Relaxed structures: Co3Pt2Ni4

Films of Co3Pt2Ni4 were cut with (100) or (110) faces. Each has the bulk's composition, and bare surfaces. Indices refer to the conventional cell of the ordered crystal (C2/m). The in-plane lattice was held at the bulk's, and all atoms relaxed.

The (100) surface of Co3Pt2Ni4 (C2/m), 11.4 Å film, spin-polarized, relaxed in PBEsol:
27
Lattice="3.5822 0 0 0 7.6475 0 0 0 23.1435" pbc="T T F"
Pt 0 5.107 6.534
Ni 0 0.047 6.597
Co 0 2.553 6.722
Ni 1.791 1.323 7.711
Ni 1.791 3.82 7.742
Co 1.791 6.41 7.678
Pt 0 0.056 9.046
Co 0 2.569 9.009
Ni 0 5.143 9.051
Pt 1.791 3.849 10.309
Ni 1.791 6.412 10.292
Co 1.791 1.333 10.369
Ni 0 0.082 11.568
Ni 0 2.574 11.575
Co 0 5.152 11.572
Co 1.791 1.323 12.775
Pt 1.791 6.455 12.835
Ni 1.791 3.892 12.852
Co 0 0.088 14.134
Pt 0 2.601 14.097
Ni 0 5.161 14.092
Ni 1.791 1.334 15.433
Ni 1.791 6.484 15.401
Co 1.791 3.894 15.465
Co 0 0.103 16.421
Ni 0 2.609 16.547
Pt 0 5.197 16.61

The (110) surface of Co3Pt2Ni4 (C2/m), 9.7 Å film, spin-polarized, relaxed in PBEsol:
27
Lattice="7.6475 0 0 -1.2476 4.2002 0 0 0 21.6822" pbc="T T F"
Pt 1.286 0.348 6.568
Co 3.793 0.311 6.663
Ni 6.393 0.324 6.663
Co 6.394 2.661 7.542
Ni 1.351 2.656 7.592
Ni 3.827 2.652 7.561
Ni 0.017 0.779 8.703
Co 2.58 0.814 8.672
Pt 5.1 0.775 8.687
Co 2.566 3.003 9.749
Pt 0.049 3.063 9.762
Ni 5.143 3.058 9.764
Ni 3.81 1.134 10.842
Co 6.4 1.145 10.841
Ni 1.342 1.156 10.841
Pt 3.855 3.427 11.921
Ni 6.409 3.432 11.918
Co 1.339 3.487 11.933
Pt 0.053 1.515 12.995
Co 2.572 1.477 13.01
Ni 5.135 1.511 12.979
Ni 0.077 3.838 14.122
Ni 2.554 3.834 14.09
Co 5.158 3.83 14.14
Co 1.36 1.979 15.019
Ni 6.407 1.966 15.02
Pt 3.867 1.942 15.114
